Relaxed structures: W5S7Se3

In a sheet of W5S7Se3, one S atom in 14 (site 3 of 7) was replaced by N, Sb or Te. All runs used one cell of 30 atoms, in which the atoms and the in-plane lattice relaxed.

A sheet of W5S7Se3, relaxed in PBEsol:
30
Lattice="1.5915 13.757 0 -6.3676 0.0002 0 0 0 16.5169" pbc="T T F"
Se -4.776 10.087 6.517
Se -1.592 10.087 6.517
S -3.184 1.845 6.702
S 0 1.845 6.702
S -4.776 4.58 6.708
S -1.592 4.58 6.708
S -3.184 7.297 6.726
S 0 7.297 6.726
S -3.184 12.878 6.733
S 0 12.878 6.733
W -4.776 8.241 8.247
W -1.592 8.241 8.247
W -3.184 11.015 8.241
W 0 11.015 8.241
W -3.184 0.032 8.274
W 0 0.032 8.274
W -4.776 2.752 8.259
W -1.592 2.752 8.259
W -3.184 5.471 8.276
W 0 5.471 8.276
S -3.184 1.86 9.821
S 0 1.86 9.821
S -4.776 4.561 9.826
S -1.592 4.561 9.826
S -4.776 10.089 9.766
S -1.592 10.089 9.766
Se -3.184 7.333 9.98
Se 0 7.333 9.98
Se -3.184 12.843 9.986
Se 0 12.843 9.986

A sheet of W5S7Se3, relaxed in r2SCAN:
30
Lattice="1.6104 13.9212 0 -6.4426 0.0001 0 0 0 16.5169" pbc="T T F"
Se -4.832 10.207 6.524
Se -1.611 10.207 6.524
S -3.221 1.868 6.71
S 0 1.868 6.71
S -4.832 4.632 6.716
S -1.611 4.632 6.716
S -3.221 7.382 6.737
S 0 7.382 6.737
S -3.222 13.034 6.744
S 0 13.034 6.744
W -4.832 8.338 8.248
W -1.611 8.338 8.248
W -3.222 11.147 8.238
W 0 11.147 8.238
W -3.221 0.036 8.276
W 0 0.036 8.276
W -4.832 2.786 8.26
W -1.611 2.786 8.26
W -3.221 5.533 8.276
W 0 5.533 8.276
S -3.221 1.884 9.814
S 0 1.884 9.814
S -4.832 4.614 9.819
S -1.611 4.614 9.819
S -4.832 10.209 9.754
S -1.611 10.209 9.754
Se -3.221 7.418 9.971
Se 0 7.418 9.971
Se -3.222 12.998 9.978
Se 0 12.998 9.978

N substituting for S (site 3 of 7) in a sheet of W5S7Se3, 1 in 14, spin-polarized, relaxed in PBEsol:
30
Lattice="1.5893 13.7078 0 -6.3576 0.0001 0 0 0 16.5169" pbc="T T F"
Se -4.79 10.115 6.518
Se -1.568 10.115 6.518
S -4.768 4.553 6.644
S -1.59 4.554 6.643
S -3.164 1.778 6.677
S -0.015 1.779 6.677
S -3.179 7.3 6.673
S 0 7.293 6.676
S -3.179 12.836 6.771
N 0 12.825 7.345
W -4.768 2.732 8.206
W -1.59 2.736 8.213
W -3.178 5.454 8.208
W -0.001 5.45 8.21
W -4.77 8.223 8.209
W -1.588 8.222 8.209
W -3.179 10.975 8.254
W 0 11.056 8.283
W -1.513 13.685 8.289
W 1.513 13.685 8.289
S -3.182 1.858 9.777
S 0.003 1.859 9.777
S -4.767 4.547 9.759
S -1.591 4.552 9.767
S -4.775 10.039 9.764
S -1.583 10.038 9.765
Se -3.179 7.298 9.93
Se 0 7.295 9.93
Se -3.179 12.812 9.991
Se 0 12.795 10.156

N substituting for S (site 3 of 7) in a sheet of W5S7Se3, 1 in 14, spin-polarized, relaxed in r2SCAN:
30
Lattice="1.6068 13.8625 0 -6.4283 0.0001 0 0 0 16.5169" pbc="T T F"
Se -4.846 10.239 6.526
Se -1.582 10.239 6.527
S -4.821 4.601 6.646
S -1.608 4.601 6.646
S -3.197 1.791 6.684
S -0.018 1.791 6.684
S -3.214 7.383 6.68
S 0 7.375 6.683
S -3.214 12.983 6.786
N 0 12.973 7.358
W -4.821 2.762 8.204
W -1.608 2.765 8.21
W -3.213 5.513 8.204
W -0.002 5.509 8.206
W -4.824 8.317 8.208
W -1.604 8.316 8.208
W -3.214 11.101 8.254
W 0 11.192 8.288
W -1.521 13.836 8.297
W 1.521 13.836 8.298
S -4.82 4.596 9.746
S -3.218 1.879 9.769
S 0.003 1.88 9.768
S -1.609 4.6 9.755
S -4.828 10.153 9.754
S -1.6 10.153 9.754
Se -3.215 7.379 9.916
Se 0 7.375 9.917
Se -3.214 12.958 9.985
Se 0 12.941 10.168

Sb substituting for S (site 3 of 7) in a sheet of W5S7Se3, 1 in 14, spin-polarized, relaxed in PBEsol:
30
Lattice="1.5949 13.7711 0 -6.3839 0.0005 0 0 0 16.5169" pbc="T T F"
Sb -0.002 12.913 6.191
Se -4.782 10.081 6.525
Se -1.603 10.081 6.525
S -3.192 1.857 6.73
S -0.001 1.856 6.73
S -4.788 4.592 6.739
S -1.597 4.587 6.741
S -3.192 7.302 6.755
S -0.001 7.3 6.755
S -3.193 12.884 6.756
W -3.193 11.02 8.243
W 0 11.037 8.236
W -3.192 0.026 8.287
W -0.001 0.025 8.287
W -4.788 2.765 8.288
W -1.597 2.753 8.283
W -3.193 5.478 8.306
W 0 5.478 8.306
W -4.79 8.244 8.272
W -1.595 8.244 8.272
S -3.192 1.858 9.839
S -0.001 1.858 9.839
S -4.793 10.109 9.768
S -1.592 10.109 9.767
S -4.788 4.57 9.857
S -1.597 4.563 9.852
Se -3.192 7.343 10.007
Se -0.001 7.342 10.006
Se -0.001 12.848 9.97
Se -3.193 12.856 9.997

Sb substituting for S (site 3 of 7) in a sheet of W5S7Se3, 1 in 14, spin-polarized, relaxed in r2SCAN:
30
Lattice="1.6122 13.9448 0 -6.4626 0.0016 0 0 0 16.5169" pbc="T T F"
Sb -0.006 13.074 6.202
Se -4.839 10.201 6.53
Se -1.625 10.203 6.531
S -3.236 1.89 6.74
S -0.001 1.886 6.741
S -4.848 4.651 6.75
S -1.617 4.645 6.752
S -3.232 7.389 6.768
S -0.002 7.387 6.767
S -3.236 13.051 6.766
W -3.235 11.156 8.238
W 0.002 11.173 8.227
W -6.458 0.033 8.285
W -3.237 0.035 8.283
W -4.849 2.805 8.292
W -1.618 2.792 8.286
W -3.234 5.545 8.31
W 0 5.545 8.31
W -4.85 8.346 8.274
W -1.615 8.345 8.273
S -3.231 1.886 9.833
S -0.003 1.884 9.833
S -1.617 4.62 9.848
S -4.85 10.236 9.753
S -1.614 10.237 9.751
S -4.848 4.628 9.854
Se -0.004 13.012 9.946
Se -3.232 7.435 9.999
Se -0.002 7.435 10
Se -3.234 13.018 9.987

Te substituting for S (site 3 of 7) in a sheet of W5S7Se3, 1 in 14, relaxed in PBEsol:
30
Lattice="1.5987 13.8229 0 -6.3966 0.0002 0 0 0 16.5169" pbc="T T F"
Te 0 12.951 6.301
Se -4.783 10.072 6.518
Se -1.614 10.073 6.517
S -3.213 1.912 6.722
S 0.014 1.912 6.722
S -3.199 12.934 6.718
S -4.798 4.622 6.764
S -1.599 4.621 6.76
S -3.198 7.312 6.775
S 0 7.316 6.774
W -6.371 0.058 8.246
W -3.224 0.058 8.246
W 0 11.022 8.208
W -3.199 11.058 8.221
W -4.798 2.786 8.299
W -1.599 2.777 8.284
W -3.198 5.497 8.332
W -0.001 5.499 8.331
W -4.796 8.266 8.284
W -1.601 8.266 8.284
S -3.195 1.859 9.832
S -0.003 1.858 9.832
S -4.796 10.149 9.757
S -1.602 10.15 9.757
S -4.798 4.585 9.878
S -1.598 4.573 9.871
Se 0 12.9 9.893
Se -3.198 7.373 10.023
Se -0.001 7.375 10.022
Se -3.199 12.901 9.958

Te substituting for S (site 3 of 7) in a sheet of W5S7Se3, 1 in 14, relaxed in r2SCAN:
30
Lattice="1.6183 13.9929 0 -6.4743 0.0001 0 0 0 16.5169" pbc="T T F"
Te 0 13.112 6.309
Se -4.839 10.193 6.525
Se -1.635 10.193 6.524
S -3.253 1.94 6.73
S 0.015 1.94 6.73
S -3.237 13.096 6.728
S -4.856 4.679 6.774
S -1.618 4.676 6.77
S -3.237 7.397 6.788
S 0 7.402 6.787
W -6.444 0.065 8.244
W -3.267 0.065 8.244
W -3.237 11.192 8.219
W 0 11.152 8.201
W -4.856 2.824 8.3
W -1.618 2.814 8.286
W -3.236 5.562 8.335
W -0.001 5.565 8.333
W -4.853 8.365 8.286
W -1.621 8.365 8.286
S -4.853 10.272 9.745
S -1.621 10.272 9.744
S -3.234 1.885 9.825
S -0.003 1.885 9.825
S -4.857 4.64 9.873
S -1.618 4.629 9.866
Se -3.237 13.06 9.948
Se 0 13.06 9.872
Se -3.237 7.461 10.016
Se -0.001 7.464 10.015
